Relaxed structures: IrRh2Co4

In IrRh2Co4, one Rh atom in 10 was replaced by Ni, Pd or Ag. All runs used one cell of 35 atoms, in which the atoms and the lattice relaxed.

Ni substituting for Rh in IrRh2Co4 (C2/m), 1 in 10, spin-polarized, relaxed in PBEsol:
35
Lattice="0.6781 0 -7.5473 -4.2418 -6.4931 -0.0517 -4.2418 6.4931 -0.0517" pbc="T T T"
Co -1.25 -2.591 -6.492
Co -5.488 -1.301 -6.549
Co -1.246 0 -6.498
Co -5.488 1.301 -6.549
Co -1.25 2.591 -6.492
Rh -3.174 -3.902 -5.366
Rh -3.164 -1.299 -5.353
Rh -7.409 0 -5.42
Rh -3.164 1.299 -5.353
Rh -3.174 3.902 -5.366
Co -5.136 -2.597 -4.418
Co -5.135 0 -4.42
Co -5.136 2.597 -4.418
Co -0.877 -1.269 -4.33
Co -0.877 1.269 -4.33
Co -6.947 -1.272 -3.276
Co -6.947 1.272 -3.276
Co -2.679 -2.606 -3.236
Co -2.636 0 -3.209
Co -2.679 2.606 -3.236
Rh -4.638 -3.922 -2.298
Rh -4.637 -1.305 -2.298
Rh -4.637 1.305 -2.298
Rh -4.638 3.922 -2.298
Ni -0.395 0 -2.216
Co -6.555 -2.596 -1.16
Co -6.571 0 -1.174
Co -6.555 2.596 -1.16
Co -2.3 -1.285 -1.115
Co -2.3 1.285 -1.115
Ir -4.243 -5.203 -0.068
Ir -4.241 -2.599 -0.054
Ir -4.241 0 -0.054
Ir -4.241 2.599 -0.054
Ir -4.243 5.203 -0.068

Pd substituting for Rh in IrRh2Co4 (C2/m), 1 in 10, spin-polarized, relaxed in PBEsol:
35
Lattice="0.6658 0 -7.5588 -4.2601 -6.5239 -0.0603 -4.2601 6.5239 -0.0603" pbc="T T T"
Ir -3.593 -5.214 -7.602
Ir -3.593 0 -7.618
Ir -3.593 5.214 -7.602
Co -5.53 -1.304 -6.568
Co -5.53 1.304 -6.568
Co -1.273 -2.608 -6.509
Co -1.266 0 -6.517
Co -1.273 2.608 -6.509
Rh -3.193 -3.914 -5.376
Rh -3.196 -1.304 -5.375
Rh -7.458 0 -5.421
Rh -3.196 1.304 -5.375
Rh -3.193 3.914 -5.376
Co -5.161 -2.607 -4.437
Co -0.911 -1.322 -4.393
Co -5.16 0 -4.435
Co -0.911 1.322 -4.393
Co -5.161 2.607 -4.437
Co -6.933 -1.326 -3.307
Co -2.711 0 -3.254
Co -6.933 1.326 -3.307
Co -2.687 -2.604 -3.242
Co -2.687 2.604 -3.242
Rh -4.658 -3.9 -2.308
Rh -4.659 -1.306 -2.302
Pd -0.397 0 -2.266
Rh -4.659 1.306 -2.302
Rh -4.658 3.9 -2.308
Co -6.589 -2.605 -1.169
Co -6.582 0 -1.16
Co -6.589 2.605 -1.169
Co -2.327 -1.316 -1.101
Co -2.327 1.316 -1.101
Ir -4.264 -2.609 -0.06
Ir -4.264 2.609 -0.06

Ag substituting for Rh in IrRh2Co4 (C2/m), 1 in 10, spin-polarized, relaxed in PBEsol:
35
Lattice="0.6634 0 -7.5692 -4.268 -6.5323 -0.0625 -4.268 6.5323 -0.0625" pbc="T T T"
Ir -3.602 -5.217 -7.592
Ir -3.603 0 -7.629
Ir -3.602 5.217 -7.592
Co -5.544 -1.306 -6.575
Co -5.544 1.306 -6.575
Co -1.28 -2.611 -6.519
Co -1.268 0 -6.534
Co -1.28 2.611 -6.519
Rh -3.2 -3.915 -5.383
Rh -3.209 -1.305 -5.391
Rh -7.48 0 -5.414
Rh -3.209 1.305 -5.391
Rh -3.2 3.915 -5.383
Co -5.171 -2.605 -4.445
Co -0.925 -1.353 -4.432
Co -5.166 0 -4.439
Co -0.925 1.353 -4.432
Co -5.171 2.605 -4.445
Co -6.922 -1.359 -3.32
Co -2.748 0 -3.28
Co -6.922 1.359 -3.32
Co -2.687 -2.594 -3.246
Co -2.687 2.594 -3.246
Rh -4.665 -3.89 -2.314
Rh -4.666 -1.305 -2.3
Ag -0.394 0 -2.297
Rh -4.666 1.305 -2.3
Rh -4.665 3.89 -2.314
Co -6.608 -2.603 -1.174
Co -6.608 2.603 -1.174
Co -2.339 -1.334 -1.093
Co -6.587 0 -1.147
Co -2.339 1.334 -1.093
Ir -4.277 -2.614 -0.063
Ir -4.277 2.614 -0.063
